Relaxed structures: Fe2Co3Al

In Fe2Co3Al, a fraction x of the Al atoms was replaced by Ga. Every composition used one cell of 12 atoms with 2 of these sites, and the atoms and the lattice relaxed.

Fe2Co3Ga (P4/mmm), spin-polarized, relaxed in PBE (VASP):
{"group": "P4/mmm", "cell": {"a": 2.868, "c": 8.527}, "sites": [["Co", "1d", 0.5, 0.5, 0.5], ["Co", "2h", 0.5, 0.5, 0.1747], ["Fe", "2g", 0, 0, 0.3343], ["Ga", "1a", 0, 0, 0]]}
